Relaxed structures: NbN

Films of NbN with (11-20) faces were cut to different thicknesses. Each has the bulk's composition, and bare surfaces. The in-plane lattice was held at the bulk's, and all atoms relaxed.

The (11-20) surface of NbN (P-6m2), 5.8 Å film, relaxed in LDA:
8
Lattice="5.0562 0 0 0 2.8398 0 0 0 17.3788" pbc="T T F"
Nb 4.326 1.42 6.602
N 0.722 0 6.669
N 3.374 0 7.936
Nb 1.69 1.42 7.933
N 0.846 0 9.443
Nb 4.218 1.42 9.446
N 3.25 0 10.71
Nb 1.798 1.42 10.777

The (11-20) surface of NbN (P-6m2), 8.8 Å film, relaxed in LDA:
12
Lattice="5.0562 0 0 0 2.8398 0 0 0 20.298" pbc="T T F"
Nb 4.312 1.42 6.592
N 0.707 0 6.668
Nb 1.688 1.42 7.933
N 3.364 0 7.956
N 0.868 0 9.423
Nb 4.23 1.42 9.424
N 3.396 0 10.875
Nb 1.702 1.42 10.874
N 0.836 0 12.342
Nb 4.216 1.42 12.365
N 3.235 0 13.63
Nb 1.784 1.42 13.706

The (11-20) surface of NbN (P-6m2), 11.7 Å film, relaxed in LDA:
16
Lattice="5.0562 0 0 0 2.8398 0 0 0 23.2172" pbc="T T F"
Nb 4.307 1.42 6.595
N 0.702 0 6.674
Nb 1.685 1.42 7.937
N 3.362 0 7.956
N 0.864 0 9.424
Nb 4.224 1.42 9.424
N 3.38 0 10.883
Nb 1.701 1.42 10.875
N 0.852 0 12.334
Nb 4.229 1.42 12.342
N 3.392 0 13.793
Nb 1.695 1.42 13.793
N 0.834 0 15.261
Nb 4.213 1.42 15.28
N 3.23 0 16.543
Nb 1.779 1.42 16.622

The (11-20) surface of NbN (P-6m2), 14.6 Å film, relaxed in LDA:
20
Lattice="5.0562 0 0 0 2.8398 0 0 0 26.1364" pbc="T T F"
Nb 4.304 1.42 6.592
N 0.7 0 6.67
Nb 1.682 1.42 7.934
N 3.359 0 7.954
N 0.861 0 9.424
Nb 4.22 1.42 9.422
N 3.381 0 10.881
Nb 1.698 1.42 10.876
N 0.851 0 12.335
Nb 4.224 1.42 12.341
N 3.379 0 13.801
Nb 1.696 1.42 13.795
N 0.853 0 15.256
Nb 4.226 1.42 15.261
N 3.389 0 16.712
Nb 1.692 1.42 16.714
N 0.831 0 18.182
Nb 4.21 1.42 18.202
N 3.228 0 19.466
Nb 1.776 1.42 19.544
